Rb2KIn3Sb2 (R-3m)

This crystal was built from Rb2KAg3Sb2 (R-3m) by replacing Ag by In.

How was it computed?
r2SCAN: meta-GGA DFT (VASP), gave the structure
HSE06: hybrid DFT (VASP), at the r2SCAN geometry
PBEsol: plane-wave DFT (VASP), relaxed for itself
MACE-MPA-0: machine-learned potential, relaxed for itself

Computing times, on virtual CPUs of a shared AMD EPYC server
Method | k-points | One run
r2SCAN (VASP) | 7×7×7 | 4.1 min on 16 CPUs
PBEsol (VASP) | 7×7×7 | 3.8 min on 2 CPUs
HSE06 (VASP) | 6×6×6 | 21 min on 16 CPUs
MACE-MPA-0 | n/a | under 1 s on 1 CPU
One run is the wall time to compute the 8-atom cell from scratch, at fixed geometry with those k-points, plus any analysis of its bands, orbitals and charges, which differs between methods. HSE06 (VASP) takes its exact exchange from every second k-point along each axis.

A machine-learned potential finds that this structure, once disturbed, distorts and gains at least 123 meV per atom. HSE06 tends to make a metal's bands too wide and its moments too large, so a GGA is often nearer to measurement. The density of states is a broadened average over interpolated bands, and can be 20% or more from the value at the Fermi level itself.

What does the calculation predict?
Property | Method and value
Formation energy (eV/atom) | r2SCAN gives −0.236, PBEsol gives −0.134, MACE-MPA-0 gives −0.151
Volume per atom (Å³) | r2SCAN gives 35.30, PBEsol gives 33.90, MACE-MPA-0 gives 37.63
Density of states at E_F (states/eV per atom) | r2SCAN gives 0.78, HSE06 gives 0.64, PBEsol gives 0.77

It has no band gap in r2SCAN, and the states at the Fermi level are mainly Sb p. It has none in HSE06 either.

What is known of its stability?
At 0 K, MACE-MPA-0 finds almost no stiffness against one strain.

Where are the atoms?
{"space_group": "R-3m (No. 166, hexagonal axes)", "abc_angstrom": [6.149, 6.149, 25.869], "angles": [90, 90, 120], "sites": [["K", "3a", 0, 0, 0], ["Rb", "6c", 0, 0, 0.4108], ["In", "9d", 0, 0.5, 0.5], ["Sb", "6c", 0, 0, 0.2703]]}